Relaxed structures: MgCd2HgSe4

One point defect at a time was put into MgCd2HgSe4: Hg vacancy; Cd-on-Hg antisite. The perfect cell has 32 atoms. Its lattice was held, and the atoms relaxed.

A neutral Hg vacancy in MgCd2HgSe4 (Pmm2), 32-atom cell, relaxed in r2SCAN (VASP):
{"group": "Fmm2", "cell": {"a": 17.224, "b": 17.292, "c": 12.192}, "sites": [["Cd", "16e", 0.1227, 0.125, 0.1296], ["Cd", "16e", 0.1279, 0.1199, 0.6198], ["Hg", "4a", 0, 0, 0.8773], ["Hg", "8c", 0, 0.2432, 0.3692], ["Mg", "8b", 0.25, 0.25, 0.3746], ["Mg", "8d", 0.2465, 0, 0.3754], ["Se", "8c", 0, 0.1135, 0.2579], ["Se", "8c", 0, 0.126, 0.7466], ["Se", "8d", 0.1212, 0, 0.4889], ["Se", "8d", 0.1298, 0, 0.9994], ["Se", "16e", 0.1275, 0.2497, 0.9995], ["Se", "16e", 0.2499, 0.125, 0.7568]]}

A neutral Hg vacancy in MgCd2HgSe4 (Pmm2), 32-atom cell, relaxed in PBEsol (VASP):
{"group": "Fmm2", "cell": {"a": 17.125, "b": 17.213, "c": 12.106}, "sites": [["Cd", "16e", 0.1218, 0.1248, 0.1303], ["Cd", "16e", 0.1275, 0.1192, 0.6189], ["Hg", "4a", 0, 0, 0.8756], ["Hg", "8c", 0, 0.2433, 0.3688], ["Mg", "8b", 0.25, 0.25, 0.3745], ["Mg", "8d", 0.2455, 0, 0.3771], ["Se", "8c", 0, 0.1119, 0.2606], ["Se", "8c", 0, 0.1263, 0.7467], ["Se", "8d", 0.1168, 0, 0.4868], ["Se", "8d", 0.1287, 0, 0], ["Se", "16e", 0.1265, 0.2497, 0.0005], ["Se", "16e", 0.2498, 0.1246, 0.755]]}

A neutral Cd-on-Hg antisite in MgCd2HgSe4 (Pmm2), 32-atom cell, relaxed in r2SCAN (VASP):
{"group": "Fmm2", "cell": {"a": 17.224, "b": 17.292, "c": 12.192}, "sites": [["Cd", "4a", 0, 0, 0.3768], ["Cd", "16e", 0.1271, 0.125, 0.1249], ["Cd", "16e", 0.1276, 0.1248, 0.6246], ["Hg", "4a", 0, 0, 0.8761], ["Hg", "8c", 0, 0.2496, 0.3763], ["Mg", "8b", 0.25, 0.25, 0.3729], ["Mg", "8d", 0.2499, 0, 0.3734], ["Se", "8c", 0, 0.1238, 0.2476], ["Se", "8c", 0, 0.1252, 0.7466], ["Se", "8d", 0.1287, 0, 0.4972], ["Se", "8d", 0.1295, 0, 0.9982], ["Se", "16e", 0.1296, 0.25, 0.9982], ["Se", "16e", 0.25, 0.1249, 0.2579]]}

A neutral Cd-on-Hg antisite in MgCd2HgSe4 (Pmm2), 32-atom cell, relaxed in PBEsol (VASP):
{"group": "Fmm2", "cell": {"a": 17.125, "b": 17.213, "c": 12.106}, "sites": [["Cd", "4a", 0, 0, 0.3765], ["Cd", "16e", 0.1268, 0.1249, 0.1249], ["Cd", "16e", 0.1271, 0.1248, 0.6245], ["Hg", "4a", 0, 0, 0.8754], ["Hg", "8c", 0, 0.2495, 0.3758], ["Mg", "8b", 0.25, 0.25, 0.3731], ["Mg", "8d", 0.2499, 0, 0.3735], ["Se", "8c", 0, 0.1239, 0.2482], ["Se", "8c", 0, 0.1253, 0.7472], ["Se", "8d", 0.1279, 0, 0.498], ["Se", "8d", 0.1285, 0, 0.9988], ["Se", "16e", 0.1286, 0.2499, 0.999], ["Se", "16e", 0.25, 0.1249, 0.7564]]}
